Tetragonal BaSrLaCa3 from first principles

This crystal was built from BaSr2Ca3 (P4/mmm) by replacing 50% of the Sr by La in an ordered pattern.

How was it computed?
We optimised the atoms and lattice with plane-wave r2SCAN in our DFT code, keeping the symmetry. For comparison we relaxed it with the hybrid HSE06 (our DFT code) and PBEsol (our DFT code).

Computing times, on virtual CPUs of a shared AMD EPYC server
Method | k-points | One run
r2SCAN (our DFT code) | 5×5×5 | 99 s on 1 CPU
PBEsol (our DFT code) | 5×5×5 | 64 s on 1 CPU
mBEEF (VASP) | 5×5×5 | not given
r2SCAN+SOC (our DFT code) | 5×5×5 | 85 s on 4 CPUs
HSE12s (our DFT code) | 5×5×5 | 51 s on 12 CPUs
HSE06 (our DFT code) | 5×5×5 | 56 s on 12 CPUs
One run is the wall time to compute the 12-atom cell from scratch, at fixed geometry with those k-points, plus any analysis of its bands, orbitals and charges, which differs between methods.

HSE06 tends to make a metal's bands too wide and its moments too large, so a GGA is often nearer to measurement. The density of states is a broadened average over interpolated bands, and can be 20% or more from the value at the Fermi level itself.

Where are the atoms?
{"space_group": "I4/mmm (No. 139)", "abc_angstrom": [6.338, 6.338, 28.357], "angles": [90, 90, 90], "sites": [["Ca", "4d", 0, 0.5, 0.25], ["Ca", "8g", 0, 0.5, 0.0952], ["La", "4e", 0, 0, 0.174], ["Sr", "4e", 0, 0, 0.3256], ["Ba", "2a", 0, 0, 0], ["Ba", "2b", 0, 0, 0.5]]}

What does the calculation predict?
Formation energy (eV/atom): r2SCAN gives 0.078, HSE06 gives 0.074, PBEsol gives 0.087
Volume per atom (Å³): r2SCAN gives 47.46, HSE06 gives 48.35, PBEsol gives 43.81
Bulk modulus (GPa): HSE06 gives 15, PBEsol gives 16
Density of states within 0.4 eV of E_F (states/eV per atom): r2SCAN gives 1.45, HSE06 gives 1.24, PBEsol gives 1.53

It has no band gap in r2SCAN. It has none in HSE12s or HSE06 either. PBEsol in the program GPAW has no result, as it didn't converge within the allowed steps.

What is known of its stability?
At 0 K, r2SCAN finds no imaginary vibration at the zone centre, though the machine-learned potential PET-OMat-S finds it unstable, with imaginary vibration in a supercell of 48 atoms (down to 38i cm⁻¹). In r2SCAN it is unstable against its elements.